Relaxed structures: AgGa4Al3

Films of AgGa4Al3 with (010) faces were cut to different thicknesses. Each has the bulk's composition, and bare surfaces. Indices refer to the conventional cell of the ordered crystal (C2/m). The in-plane lattice was held at the bulk's, and all atoms relaxed.

AgGa4Al3 (C2/m), relaxed in PBEsol:
{"group": "C2/m", "cell": {"a": 20.338, "b": 2.781, "c": 4.895, "beta": 92.87}, "sites": [["Ag", "2a", 0, 0, 0], ["Al", "2d", 0, 0.5, 0.5], ["Al", "4i", 0.1157, 0.5, 0.1334], ["Ga", "4i", 0.1245, 0, 0.6333], ["Ga", "4i", 0.245, 0.5, 0.2494]]}

The (010) surface of AgGa4Al3 (C2/m), 4.3 Å film, relaxed in r2SCAN:
24
Lattice="4.8997 -0.0672 0 -1.1721 20.4419 0 0 0 15.8964" pbc="T T F"
Ga 1.478 5.261 6.512
Ga 0.519 7.675 6.506
Ga 3.208 12.7 6.506
Ga 2.25 15.113 6.512
Al 2.45 -0.034 6.565
Al 1.556 2.534 6.564
Ag -0.586 10.221 6.567
Al 2.171 17.841 6.564
Ag 0 0 7.948
Ga 3.98 2.52 7.948
Ga 3.984 5.25 7.948
Al 2.967 7.697 7.948
Al 1.864 10.187 7.948
Al 0.76 12.677 7.948
Ga -0.257 15.125 7.948
Ga -0.253 17.854 7.948
Al 2.45 -0.034 9.332
Al 1.556 2.534 9.332
Ag -0.586 10.221 9.33
Al 2.171 17.841 9.332
Ga 1.478 5.261 9.385
Ga 0.519 7.675 9.39
Ga 3.208 12.7 9.39
Ga 2.25 15.113 9.385

The (010) surface of AgGa4Al3 (C2/m), 4.3 Å film, relaxed in PBEsol:
24
Lattice="4.8941 -0.0179 0 -0.9666 20.3267 0 0 0 15.8964" pbc="T T F"
Ga 1.683 5.303 6.529
Ga 0.673 7.709 6.502
Ga 3.254 12.6 6.502
Ga 2.245 15.006 6.529
Al 2.447 -0.009 6.572
Al 1.557 2.577 6.567
Ag -0.483 10.163 6.579
Al 2.37 17.732 6.567
Ag 0 0 7.948
Ga 3.98 2.52 7.948
Ga 4.174 5.226 7.948
Al 3.124 7.692 7.948
Al 1.964 10.154 7.948
Al 0.803 12.617 7.948
Ga -0.247 15.083 7.948
Ga -0.052 17.789 7.948
Al 2.447 -0.009 9.324
Al 1.557 2.577 9.33
Ag -0.483 10.163 9.318
Al 2.37 17.732 9.33
Ga 1.683 5.303 9.367
Ga 0.673 7.709 9.395
Ga 3.254 12.6 9.395
Ga 2.245 15.006 9.367

The (010) surface of AgGa4Al3 (C2/m), 5.8 Å film, relaxed in r2SCAN:
32
Lattice="4.8997 -0.0672 0 -1.1721 20.4419 0 0 0 17.3446" pbc="T T F"
Al 2.45 -0.034 6.489
Al 1.201 2.398 6.569
Ga 1.026 4.987 6.631
Ga 2.701 15.387 6.631
Al 2.526 17.977 6.569
Ga 0.606 7.532 6.95
Ga 3.122 12.843 6.95
Ag -0.586 10.221 7.089
Ag 0 0 7.298
Ga 3.622 2.369 7.618
Ga 0.106 18.005 7.618
Ga 3.466 5.082 7.943
Ga 0.262 15.293 7.943
Al 3.093 7.79 7.967
Al 1.864 10.187 8.018
Al 0.635 12.585 7.967
Al 2.45 -0.034 9.326
Al 1.221 2.364 9.377
Ga 0.848 5.072 9.401
Ga 2.879 15.303 9.401
Al 2.507 18.011 9.377
Ga 0.692 7.784 9.727
Ga 3.036 12.59 9.727
Ag -0.586 10.221 10.047
Ag 0 0 10.255
Ga 3.708 2.622 10.395
Ga 0.02 17.753 10.395
Ga 3.287 5.167 10.713
Ga 0.44 15.208 10.713
Al 3.112 7.756 10.776
Al 0.615 12.619 10.776
Al 1.864 10.187 10.855

The (010) surface of AgGa4Al3 (C2/m), 5.8 Å film, relaxed in PBEsol:
32
Lattice="4.8941 -0.0179 0 -0.9666 20.3267 0 0 0 17.3446" pbc="T T F"
Al 2.447 -0.009 6.372
Al 1.181 2.407 6.476
Al 2.746 17.902 6.476
Ga 1.034 5 6.619
Ga 2.893 15.309 6.619
Ga 0.758 7.561 7.014
Ga 3.169 12.748 7.014
Ag 0 0 7.194
Ag -0.483 10.163 7.241
Ga 3.602 2.395 7.541
Ga 0.326 17.914 7.541
Ga 3.478 5.043 7.967
Ga 0.449 15.266 7.967
Al 3.236 7.754 8.085
Al 1.964 10.154 8.137
Al 0.692 12.555 8.085
Al 2.447 -0.009 9.208
Al 1.175 2.392 9.26
Al 2.753 17.917 9.26
Ga 0.933 5.102 9.377
Ga 2.995 15.206 9.377
Ga 0.809 7.751 9.804
Ga 3.118 12.558 9.804
Ag 0 0 10.104
Ag -0.483 10.163 10.15
Ga 3.653 2.585 10.33
Ga 0.275 17.724 10.33
Ga 3.377 5.146 10.726
Ga 0.551 15.163 10.726
Al 3.23 7.738 10.868
Al 0.698 12.571 10.868
Al 1.964 10.154 10.973
